KBiSe2 (P4/mbm)

This crystal was built from KAuSe2 (P4/mbm) by replacing Au by Bi.

Method
r2SCAN: meta-GGA DFT (VASP), gave the structure
PBEsol: plane-wave DFT (VASP), relaxed for itself
SevenNet-0: machine-learned potential, relaxed for itself
LAK: meta-GGA DFT (VASP), relaxed for itself

Computing times, on virtual CPUs of a shared Intel Xeon server
Method | k-points | One run
r2SCAN (VASP) | 5×5×11 | 4.1 min on 1 CPU
PBEsol (VASP) | 5×5×11 | 1.8 min on 1 CPU
LAK (VASP) | 5×5×11 | 4 min on 2 CPUs
MS1 (VASP) | 5×5×11 | 2.9 min on 2 CPUs
HSE06 (VASP) | 3×3×6 | 6.2 min on 16 CPUs
SevenNet-0 | n/a | under 1 s on 1 CPU
One run is the wall time to compute the 8-atom cell from scratch, at fixed geometry with those k-points, plus any analysis of its bands, orbitals and charges, which differs between methods.

A machine-learned potential finds that this structure, once disturbed, distorts and gains at least 186 meV per atom. The density of states is a broadened average over interpolated bands, and can be 20% or more from the value at the Fermi level itself.

Structure
{"space_group": "P4/mbm (No. 127)", "abc_angstrom": [7.828, 7.828, 3.905], "angles": [90, 90, 90], "sites": [["K", "2a", 0, 0, 0], ["Se", "4h", 0.3095, 0.1905, 0.5], ["Bi", "2d", 0, 0.5, 0]]}

Properties
Property | r2SCAN | PBEsol | SevenNet-0 | LAK
Formation energy (eV/atom) | −0.601 | −0.500 | −0.600 | −0.540
Volume per atom (Å³) | 29.91 | 27.68 | 31.88 | 31.68
Density of states at E_F (states/eV per atom) | 0.51 | 0.49 | n/a | 0.51
Highest phonon at Γ (cm⁻¹) | n/a | n/a | 149 | n/a

It has no band gap in r2SCAN, and the states at the Fermi level are mainly Se p.

Experiment
A sample of this composition has been made, with a cell that fits R-3m (McClain et al., 2021).

Stability
At 0 K, r2SCAN finds almost no stiffness against one strain.